Magnetic moments of EuPt4In4 (P63/mmc)

The starting structure is that of DyPt4In4 (P63/mmc), with Dy replaced by Eu.

Method
VASP relaxed the atoms and the lattice in PBE+U, with PBE PAW potentials (In_d, Eu, Pt), a 520 eV cutoff, Gaussian smearing of 0.1 eV, U = 6 eV on Eu f and 7×7×1 k-points along the computed cell's own vectors. The spins are collinear and spin–orbit coupling is left out, so no moment has an orbital part. An atom's moment is the part within a sphere round it, so the atoms' moments needn't add up to the cell's. In a test, a search of spin orders like the one below ended with antiparallel spins for three in four known antiferromagnets, and with parallel ones for seven in eight ferromagnets.

Computing times, on virtual CPUs of a shared Intel Xeon server
Method | k-points | Work | Runs | Total CPU time
PBE+U (VASP) | 7×7×1 | 1 cell of 18 atoms, relaxed | 4 | 9.9 h
A total includes any relaxation, mostly from another method's geometry, and further runs for band edges, spin states, other properties or references, whose cells and meshes can differ.

The PBE+U formation energy is against the pure elements, each relaxed by the same method, and has no fitted corrections. In a test on known compounds, such values lay typically 0.05 eV per atom from measured enthalpies, and over 0.18 in one case of ten. It doesn't show whether the crystal is stable against other compounds.

Structure
The crystal is hexagonal, P63/mmc (No. 194), with a = 4.642 Å, c = 20.662 Å. These and the sites are of the conventional cell, and the computed one has 18 atoms.

Element | Site | Position | Spin moment in PBE+U (μB)
In | 4f | 2/3, 1/3, 0.0417 | 0.00
In | 4e | 0, 0, 0.1412 | 0.00
Eu | 2c | 1/3, 2/3, 1/4 | 6.67
Pt | 4f | 1/3, 2/3, 0.0906 | 0.00
Pt | 4f | 2/3, 1/3, 0.1761 | −0.01

Results
Net spin moment of the 18-atom cell: PBE+U gives 14.12 μB
Formation energy: PBE+U gives −0.549 eV/atom
Volume: PBE+U gives 21.42 Å³ per atom

In PBE+U the state given has parallel spins, and no gap or one of under 0.1 eV. Its spins started with sizes of 7 μB on Eu. The crystal was first relaxed from a start with parallel spins, and one other pattern of signs was then tried at that geometry. The first state is the one given. The other had antiparallel spins that cancel, and lay within 1 meV per atom of Eu of it, above or below. So small a difference leaves the true order open. The relaxation kept the symmetry of the atoms and their starting spins. Any distortions of under 0.02 Å were then averaged out.